Crystal record: Ti4Pt5Pd (P4/mmm)

This crystal was derived from V4Pt5Pd (P4/mmm) by replacing V by Ti.

How was it computed?
r2SCAN: meta-GGA DFT (our DFT code), gave the structure
HSE06: hybrid DFT (our DFT code), relaxed for itself
PBEsol: plane-wave DFT (our DFT code), relaxed for itself
PET-MAD-S 1.6: machine-learned potential, relaxed for itself

Computing times, on virtual CPUs of a shared AMD EPYC server
Method | k-points | One run
r2SCAN (our DFT code) | 12×12×2 | 77 s on 1 CPU
r2SCAN (VASP) | 12×12×2 | not given
PBEsol (our DFT code) | 12×12×2 | 42 s on 1 CPU
r2SCAN+SOC (our DFT code) | 12×12×2 | 1.7 min on 2 CPUs
MS1 (VASP) | 12×12×2 | not given
HSE06 (our DFT code) | 11×11×2 | 47 s on 8 CPUs
PET-MAD-S 1.6 | n/a | under 1 s on 1 CPU
One run is the wall time to compute the 10-atom cell from scratch, at fixed geometry with those k-points, plus any analysis of its bands, orbitals and charges, which differs between methods.

HSE06 tends to make a metal's bands too wide and its moments too large, so a GGA is often nearer to measurement. The density of states is a broadened average over interpolated bands, and can be 20% or more from the value at the Fermi level itself.

Where are the atoms?
data_Ti4Pt5Pd
_symmetry_space_group_name_H-M 'P4/mmm'
_symmetry_Int_Tables_number 123
_cell_length_a 2.805
_cell_length_b 2.805
_cell_length_c 19.368
_cell_angle_alpha 90
_cell_angle_beta 90
_cell_angle_gamma 90
loop_
_atom_site_label
_atom_site_fract_x
_atom_site_fract_y
_atom_site_fract_z
Ti1 0 0 0.1998
Ti2 0 0 0.3997
Pd1 0 0 0
Pt1 0.5 0.5 0.5
Pt2 0.5 0.5 0.1055
Pt3 0.5 0.5 0.3003

What does the calculation predict?
Property | Method and value
Formation energy (eV/atom) | r2SCAN gives −0.837, HSE06 gives −0.873, PBEsol gives −0.800, PET-MAD-S 1.6 gives −0.851
Volume per atom (Å³) | r2SCAN gives 15.24, HSE06 gives 15.13, PBEsol gives 14.92, PET-MAD-S 1.6 gives 15.35
Bulk modulus (GPa) | PBEsol gives 221, PET-MAD-S 1.6 gives 178
Density of states at E_F (states/eV per atom) | r2SCAN gives 1.05, HSE06 gives 0.76, PBEsol gives 1.05
Shear modulus (GPa) | PBEsol gives 88, PET-MAD-S 1.6 gives 63
Debye temperature from elasticity (K) | PBEsol gives 338, PET-MAD-S 1.6 gives 287

It has no band gap in r2SCAN. It has none in HSE06 either.

What is known of its stability?
At 0 K, PBEsol finds no imaginary vibration at the zone centre.